Zr2GaN (P63/mmc)

This crystal was derived from Ti2GaN (P63/mmc) by replacing Ti by Zr.

Method
We optimised the atoms and lattice with plane-wave r2SCAN in our DFT code, keeping the symmetry. For comparison we relaxed it with PBEsol (our DFT code) and the machine-learned potential PET-OMAD-S.

Computing times, on virtual CPUs of a shared AMD EPYC server
Method | k-points | One run
r2SCAN (our DFT code) | 15×15×3 | 41 s on 1 CPU
PBEsol (our DFT code) | 15×15×3 | 27 s on 1 CPU
SCAN+rVV10 (VASP) | 15×15×3 | not given
r2SCAN+D3(BJ)-ATM (our DFT code) | 15×15×3 | 43 s on 1 CPU
HSE06 (our DFT code) | 12×12×3 | 29 s on 8 CPUs
PET-OMAD-S | n/a | under 1 s on 1 CPU
One run is the wall time to compute the 8-atom cell from scratch, at fixed geometry with those k-points, plus any analysis of its bands, orbitals and charges, which differs between methods.

The resistivity is only the part that phonons cause in a perfect, ordered crystal, by the Boltzmann equation with harmonic phonons and no thermal expansion. In tests, half of 74 compounds measured 1.1 to 2 times r2SCAN's value, or 1.2 to 2.1 times PBEsol's, in part from their defects. A quarter measured more, carbides often several times as much, and a few about a third less than was computed. The mean over directions is the inverse of the mean conductivity, and is near a polycrystal's value.

Properties
Property | r2SCAN | PBEsol | PET-OMAD-S
Formation energy (eV/atom) | −1.278 | −1.284 | −1.295
Volume per atom (Å³) | 16.10 | 15.75 | 15.74
Resistivity from phonons at 300 K (mean over directions), in μΩ cm | 29.4 | 25.3 | n/a
Bulk modulus (GPa) | n/a | 158 | 139

It has no band gap in r2SCAN, and the states at the Fermi level are mainly Zr d. It has none in HSE06 either.

Stability
At 0 K, r2SCAN finds no imaginary vibration in a supercell of 400 atoms.

Structure
data_Zr2GaN
_symmetry_space_group_name_H-M 'P63/mmc'
_symmetry_Int_Tables_number 194
_cell_length_a 3.264
_cell_length_b 3.264
_cell_length_c 13.963
_cell_angle_alpha 90
_cell_angle_beta 90
_cell_angle_gamma 120
loop_
_atom_site_label
_atom_site_fract_x
_atom_site_fract_y
_atom_site_fract_z
N1 0 0 0
Zr1 0.6667 0.3333 0.0907
Ga1 0.3333 0.6667 0.25